Relaxed structures: Hf3W3Al2C4

In Hf3W3Al2C4, one Hf atom in 12 (site 2 of 3) was replaced by Y or Zr. All runs used one cell of 48 atoms, in which the atoms and the lattice relaxed.

Hf3W3Al2C4 (P3m1), relaxed in PBEsol (VASP):
{"group": "P3m1", "cell": {"a": 3.123, "c": 19.074}, "sites": [["Al", "1a", 0, 0, 0.2567], ["Al", "1a", 0, 0, 0.7498], ["C", "1b", "1/3", "2/3", 0.0684], ["C", "1b", "1/3", "2/3", 0.4272], ["C", "1c", "2/3", "1/3", 0.5589], ["C", "1c", "2/3", "1/3", 0.9376], ["Hf", "1b", "1/3", "2/3", 0.6272], ["Hf", "1b", "1/3", "2/3", 0.8726], ["Hf", "1c", "2/3", "1/3", 0.1339], ["W", "1a", 0, 0, 0.0031], ["W", "1a", 0, 0, 0.4971], ["W", "1c", "2/3", "1/3", 0.3674]]}

Y substituting for Hf (site 2 of 3) in Hf3W3Al2C4 (P3m1), 1 in 12, relaxed in PBEsol (VASP) (doubtful: the cells may differ in a second way, such as a distortion that only some of them made, so their differences needn't come from the stated change):
{"group": "P3m1", "cell": {"a": 6.278, "c": 19.091}, "sites": [["Al", "1b", "1/3", "2/3", 0.2513], ["Al", "1b", "1/3", "2/3", 0.7437], ["Al", "3d", 0.3397, 0.1699, 0.7434], ["Al", "3d", 0.354, 0.177, 0.2471], ["C", "1a", 0, 0, 0.5761], ["C", "1a", 0, 0, 0.9299], ["C", "1c", "2/3", "1/3", 0.0601], ["C", "1c", "2/3", "1/3", 0.4457], ["C", "3d", 0.0004, 0.5002, 0.5741], ["C", "3d", 0.001, 0.5005, 0.9311], ["C", "3d", 0.1658, 0.3316, 0.0614], ["C", "3d", 0.1696, 0.3392, 0.443], ["Hf", "1a", 0, 0, 0.1275], ["Hf", "1c", "2/3", "1/3", 0.867], ["Hf", "3d", 0.0002, 0.5001, 0.1248], ["Hf", "3d", 0.1669, 0.3339, 0.8653], ["Hf", "3d", 0.5009, 0.0017, 0.3759], ["W", "1b", "1/3", "2/3", 0.5108], ["W", "1b", "1/3", "2/3", 0.9953], ["W", "1c", "2/3", "1/3", 0.6272], ["W", "3d", 0.1688, 0.3377, 0.635], ["W", "3d", 0.3174, 0.1587, 0.5035], ["W", "3d", 0.3291, 0.1645, 0.9957], ["Y", "1a", 0, 0, 0.3646]]}

Zr substituting for Hf (site 2 of 3) in Hf3W3Al2C4 (P3m1), 1 in 12, relaxed in PBEsol (VASP) (doubtful: the cells may differ in a second way, such as a distortion that only some of them made, so their differences needn't come from the stated change):
{"group": "P3m1", "cell": {"a": 6.254, "c": 19.075}, "sites": [["Al", "1b", "1/3", "2/3", 0.2506], ["Al", "1b", "1/3", "2/3", 0.7436], ["Al", "3d", 0.3366, 0.1683, 0.7432], ["Al", "3d", 0.3394, 0.1697, 0.2497], ["C", "1a", 0, 0, 0.5751], ["C", "1a", 0, 0, 0.9313], ["C", "1c", "2/3", "1/3", 0.062], ["C", "1c", "2/3", "1/3", 0.4441], ["C", "3d", 0.0004, 0.5002, 0.9314], ["C", "3d", 0.1663, 0.3327, 0.0621], ["C", "3d", 0.1684, 0.3369, 0.4408], ["C", "3d", 0.5003, 0.0006, 0.5726], ["Hf", "1a", 0, 0, 0.1275], ["Hf", "1c", "2/3", "1/3", 0.8664], ["Hf", "3d", 0.0002, 0.5001, 0.1268], ["Hf", "3d", 0.1666, 0.3333, 0.8659], ["Hf", "3d", 0.5007, 0.0013, 0.3737], ["W", "1b", "1/3", "2/3", 0.5074], ["W", "1b", "1/3", "2/3", 0.9966], ["W", "1c", "2/3", "1/3", 0.6294], ["W", "3d", 0.1676, 0.3352, 0.6338], ["W", "3d", 0.3177, 0.1589, 0.5021], ["W", "3d", 0.333, 0.1665, 0.9966], ["Zr", "1a", 0, 0, 0.37]]}
